Crystal record: Ni6TiSiGe5 (P-6m2)

Ni6TiSiGe5 was derived from Co6TiSiGe5 (P-6m2; itself made from TiCo6Ge6 by substitution) by replacing Co by Ni.

PBE: plane-wave DFT (GPAW), gave the structure
PET-OMat-S: machine-learned potential, relaxed for itself

Computing times, on virtual CPUs of a shared server
Method | k-points | One run
PBE (GPAW) | 7×7×4 | 3.8 min on 8 CPUs
PET-OMat-S | n/a | under 1 s on 1 CPU
One run is the wall time to compute the 13-atom cell from scratch, at fixed geometry with those k-points, plus any analysis of its bands, orbitals and charges, which differs between methods.

The density of states is a broadened average over interpolated bands, and can be 20% or more from the value at the Fermi level itself. The spins were started parallel, and another order may lie lower. A review of the runs doubts the density of states, as the average over energy may be far from the value at the Fermi level itself, and can even change the other way.

Property | PBE | PET-OMat-S
Formation energy (eV/atom) | −0.373 | −0.359
Spin moment per atom (μB) | 0.05 | n/a
Volume per atom (Å³) | 13.15 | 13.10
Bulk modulus (GPa) | n/a | 146
Density of states within 0.4 eV of E_F (states/eV per atom) | 0.62 | n/a

It has no band gap in PBE, and the states at the Fermi level are mainly Ni d and Ti d.

At 0 K, PET-OMat-S finds it unstable, with imaginary vibration at the zone centre (down to 56i cm⁻¹).

The crystal is hexagonal (P-6m2). Its primitive cell in POSCAR format:
Ni6TiSiGe5
1.0
0 2.5279 -4.3784
0 2.5279 4.3784
7.7216 0 0
Si Ti Ni Ge
1 1 6 5
Direct
0.3333 0.6667 0
0 0 0
0.4986 0.5014 0.7557
0.4986 0.9973 0.7557
0.0027 0.5014 0.7557
0.4986 0.5014 0.2443
0.4986 0.9973 0.2443
0.0027 0.5014 0.2443
0.6667 0.3333 0
0.6667 0.3333 0.5
0.3333 0.6667 0.5
0 0 0.6654
0 0 0.3346